Relaxed structures: PbSn

In PbSn, one Pb atom in 16 was replaced by Ag or In. All runs used one cell of 32 atoms, in which the atoms and the lattice relaxed.

PbSn (R-3m), relaxed in PBEsol (GPAW):
{"group": "R-3m", "cell": {"a": 3.408, "c": 16.74}, "sites": [["Pb", "3b", 0, 0, 0.5], ["Sn", "3a", 0, 0, 0]]}

Ag substituting for Pb in PbSn (R-3m), 1 in 16, relaxed in PBEsol (GPAW):
{"group": "R-3m", "cell": {"a": 13.601, "c": 16.619}, "sites": [["Ag", "3a", 0, 0, 0], ["Pb", "9e", 0, 0.5, 0], ["Pb", "18f", 0, 0.2455, 0], ["Pb", "18h", 0.0835, 0.1669, 0.668], ["Sn", "3b", 0, 0, 0.5], ["Sn", "9d", 0, 0.5, 0.5], ["Sn", "18g", 0, 0.2451, 0.5], ["Sn", "18h", 0.0782, 0.1565, 0.1577]]}

In substituting for Pb in PbSn (R-3m), 1 in 16, relaxed in PBEsol (GPAW) (doubtful):
{"group": "R-3m", "cell": {"a": 13.614, "c": 16.677}, "sites": [["In", "3b", 0, 0, 0.5], ["Pb", "9d", 0, 0.5, 0.5], ["Pb", "18g", 0, 0.248, 0.5], ["Pb", "18h", 0.0837, 0.1674, 0.1661], ["Sn", "3a", 0, 0, 0], ["Sn", "9e", 0, 0.5, 0], ["Sn", "18f", 0, 0.2495, 0], ["Sn", "18h", 0.0813, 0.1626, 0.6652]]}
